Relaxed structures: LaYAl6

One point defect at a time was put into LaYAl6: Al vacancy (site 1 of 2); La vacancy; Al interstitial. The perfect cell has 48 atoms. Its lattice was held, and the atoms relaxed.

LaYAl6 (P-6m2), relaxed in r2SCAN:
{"group": "P-6m2", "cell": {"a": 6.529, "c": 4.557}, "sites": [["Al", "3j", 0.1417, 0.2834, 0], ["Al", "3k", 0.2767, 0.1384, 0.5], ["La", "1e", "2/3", "1/3", 0], ["Y", "1d", "1/3", "2/3", 0.5]]}

A neutral Al vacancy (site 1 of 2) in LaYAl6 (P-6m2), 48-atom cell, relaxed in r2SCAN:
{"group": "C2", "cell": {"a": 19.362, "b": 11.309, "c": 11.211, "beta": 124.68}, "sites": [["Al", "2a", 0, 0.6781, 0], ["Al", "4c", 0.0119, 0.6112, 0.774], ["Al", "4c", 0.0125, 0.1127, 0.2756], ["Al", "4c", 0.0693, 0.4695, 0.1402], ["Al", "4c", 0.0701, 0.9825, 0.6399], ["Al", "4c", 0.0831, 0.3984, 0.9166], ["Al", "4c", 0.0831, 0.9011, 0.4176], ["Al", "4c", 0.0974, 0.9726, 0.1965], ["Al", "4c", 0.0985, 0.4727, 0.6971], ["Al", "4c", 0.1534, 0.6114, 0.058], ["Al", "4c", 0.1549, 0.1125, 0.5592], ["Al", "4c", 0.1655, 0.6804, 0.8319], ["Al", "4c", 0.1671, 0.1794, 0.3347], ["Al", "4c", 0.1786, 0.6119, 0.6072], ["Al", "4c", 0.1799, 0.1121, 0.1101], ["Al", "4c", 0.2361, 0.4727, 0.9725], ["Al", "4c", 0.2371, 0.9716, 0.4745], ["Al", "4c", 0.2499, 0.3996, 0.749], ["La", "4c", 0.0818, 0.3724, 0.4184], ["La", "4c", 0.0834, 0.8744, 0.9172], ["La", "4c", 0.2499, 0.874, 0.7504], ["Y", "2a", 0, 0.2076, 0], ["Y", "2b", 0, 0.7132, 0.5], ["Y", "4c", 0.1662, 0.7078, 0.3331], ["Y", "4c", 0.1709, 0.2078, 0.8411]]}

A neutral Al vacancy (site 1 of 2) in LaYAl6 (P-6m2), 48-atom cell, relaxed in PBEsol:
{"group": "C2", "cell": {"a": 19.284, "b": 11.134, "c": 11.169, "beta": 125.14}, "sites": [["Al", "2a", 0, 0.3188, 0], ["Al", "4c", 0.0103, 0.3868, 0.25], ["Al", "4c", 0.0109, 0.886, 0.7492], ["Al", "4c", 0.0709, 0.5319, 0.9981], ["Al", "4c", 0.0718, 0.0203, 0.5003], ["Al", "4c", 0.0833, 0.6047, 0.2497], ["Al", "4c", 0.0836, 0.1027, 0.7501], ["Al", "4c", 0.0961, 0.0288, 0.9987], ["Al", "4c", 0.0973, 0.5275, 0.4998], ["Al", "4c", 0.1551, 0.3868, 0.2491], ["Al", "4c", 0.1563, 0.8864, 0.7504], ["Al", "4c", 0.1658, 0.3157, 0.4993], ["Al", "4c", 0.1671, 0.8173, 0.9993], ["Al", "4c", 0.1769, 0.3862, 0.75], ["Al", "4c", 0.1783, 0.886, 0.2498], ["Al", "4c", 0.2378, 0.5287, 0.4998], ["Al", "4c", 0.2391, 0.03, 0.0007], ["Al", "4c", 0.2499, 0.6035, 0.7504], ["La", "4c", 0.0814, 0.6284, 0.744], ["La", "4c", 0.0833, 0.1252, 0.2494], ["La", "4c", 0.2499, 0.1256, 0.7496], ["Y", "2a", 0, 0.7925, 0], ["Y", "2b", 0, 0.2862, 0.5], ["Y", "4c", 0.1664, 0.2923, 0], ["Y", "4c", 0.1702, 0.792, 0.5006]]}

A neutral La vacancy in LaYAl6 (P-6m2), 48-atom cell, relaxed in r2SCAN:
{"group": "R32", "cell": {"a": 11.309, "c": 27.342}, "sites": [["Al", "9d", 0, 0.5221, 0], ["Al", "9e", 0, 0.5373, 0.5], ["Al", "18f", 0.0003, 0.832, 0.5813], ["Al", "18f", 0.0044, 0.5312, 0.3334], ["Al", "18f", 0.0117, 0.8057, 0.0839], ["Al", "18f", 0.0124, 0.8015, 0.2482], ["Al", "18f", 0.0196, 0.525, 0.167], ["La", "3a", 0, 0, 0], ["La", "6c", 0, 0, 0.1668], ["La", "6c", 0, 0, 0.3262], ["Y", "18f", 0.0004, 0.3424, 0.5842]]}

A neutral La vacancy in LaYAl6 (P-6m2), 48-atom cell, relaxed in PBEsol:
{"group": "R32", "cell": {"a": 11.134, "c": 27.402}, "sites": [["Al", "9d", 0, 0.5339, 0], ["Al", "9e", 0, 0.5193, 0.5], ["Al", "18f", 0.0004, 0.8357, 0.0809], ["Al", "18f", 0.004, 0.528, 0.8331], ["Al", "18f", 0.0112, 0.8096, 0.5839], ["Al", "18f", 0.0119, 0.8039, 0.7482], ["Al", "18f", 0.0196, 0.5213, 0.667], ["La", "3b", 0, 0, 0.5], ["La", "6c", 0, 0, 0.1736], ["La", "6c", 0, 0, 0.3329], ["Y", "18f", 0.0002, 0.343, 0.0843]]}

A neutral Al interstitial in LaYAl6 (P-6m2), 48-atom cell, relaxed in r2SCAN:
{"group": "R32", "cell": {"a": 11.309, "c": 27.342}, "sites": [["Al", "3b", 0, 0, 0.5], ["Al", "9d", 0, 0.184, 0], ["Al", "9e", 0, 0.219, 0.5], ["Al", "18f", 0.0021, 0.4704, 0.9176], ["Al", "18f", 0.0035, 0.4768, 0.5825], ["Al", "18f", 0.0054, 0.2025, 0.6684], ["Al", "18f", 0.0057, 0.4751, 0.7487], ["Al", "18f", 0.0057, 0.1841, 0.8327], ["La", "9d", 0, 0.6638, 0], ["La", "9e", 0, 0.6727, 0.5], ["Y", "6c", 0, 0, 0.0831], ["Y", "6c", 0, 0, 0.2537], ["Y", "6c", 0, 0, 0.402]]}

A neutral Al interstitial in LaYAl6 (P-6m2), 48-atom cell, relaxed in PBEsol:
{"group": "R32", "cell": {"a": 11.134, "c": 27.402}, "sites": [["Al", "3b", 0, 0, 0.5], ["Al", "9d", 0, 0.1822, 0], ["Al", "9e", 0, 0.222, 0.5], ["Al", "18f", 0.0023, 0.4739, 0.9176], ["Al", "18f", 0.003, 0.4798, 0.5823], ["Al", "18f", 0.0049, 0.1995, 0.6684], ["Al", "18f", 0.0053, 0.4779, 0.7486], ["Al", "18f", 0.0069, 0.1786, 0.8327], ["La", "9d", 0, 0.6639, 0], ["La", "9e", 0, 0.6738, 0.5], ["Y", "6c", 0, 0, 0.0823], ["Y", "6c", 0, 0, 0.2542], ["Y", "6c", 0, 0, 0.4028]]}
